Computed properties of YLu3Si4 (Cm)

YLu3Si4 was modelled from YSi (Cmcm) by replacing 75% of the Y by Lu in an ordered pattern.

We optimised the atoms and lattice with plane-wave r2SCAN in our DFT code, keeping the symmetry. For comparison we relaxed it with PBEsol (our DFT code), the machine-learned potential PET-MAD-S 1.6 and optPBE-vdW (VASP).

Computing times, on virtual CPUs of a shared AMD EPYC server
Method | k-points | One run
r2SCAN (our DFT code) | 8×7×7 | 2.4 min on 1 CPU
PBEsol (our DFT code) | 8×7×7 | 2 min on 1 CPU
optPBE-vdW (VASP) | 8×7×7 | not given
r2SCAN+SOC (our DFT code) | 8×7×7 | 3.2 min on 2 CPUs
PET-MAD-S 1.6 | n/a | under 1 s on 1 CPU
One run is the wall time to compute the 8-atom cell from scratch, at fixed geometry with those k-points, plus any analysis of its bands, orbitals and charges, which differs between methods.

optPBE-vdW is a nonlocal van der Waals functional whose exchange was fitted to molecular dimers. The density of states is a broadened average over interpolated bands, and can be 20% or more from the value at the Fermi level itself.

Property | r2SCAN | PBEsol | PET-MAD-S 1.6 | optPBE-vdW
Formation energy (eV/atom) | −0.867 | −0.874 | −0.850 | −0.764
Volume per atom (Å³) | 20.32 | 19.79 | 20.19 | 20.63
Bulk modulus (GPa) | 99 | 101 | 87 | n/a
Density of states within 0.4 eV of E_F (states/eV per atom) | 0.44 | 0.48 | n/a | 0.49
Shear modulus (GPa) | 73 | 72 | 64 | n/a
Debye temperature from elasticity (K) | 378 | 374 | 353 | n/a

It has no band gap in r2SCAN.

At 0 K, PBEsol finds no imaginary vibration at the zone centre. Its r2SCAN energy of mixing from YSi and LuSi in the Cmcm structure is +8 meV/atom.

{"space_group": "Cm (No. 8)", "abc_angstrom": [8.351, 7.545, 5.565], "angles": [90, 112.04, 90], "sites": [["Si", "4b", 0.4138, 0.2493, 0.1552], ["Si", "2a", 0.334, 0, 0.8387], ["Si", "2a", 0.8376, 0, 0.8478], ["Lu", "4b", 0.0551, 0.25, 0.7201], ["Lu", "2a", 0.1946, 0, 0.2791], ["Y", "2a", 0.6961, 0, 0.2838]]}